Relaxed structures: SnSe

In SnSe, every Se atom was replaced by S or Te. Each began in the structure of SnSe, and the atoms and the lattice relaxed within its symmetry.

SnS (Fm-3m), held on the lattice of SnSe, relaxed in r2SCAN (GPAW):
{"group": "Fm-3m", "cell": {"a": 6.008}, "sites": [["S", "4b", 0, 0, 0.5], ["Sn", "4a", 0, 0, 0]]}
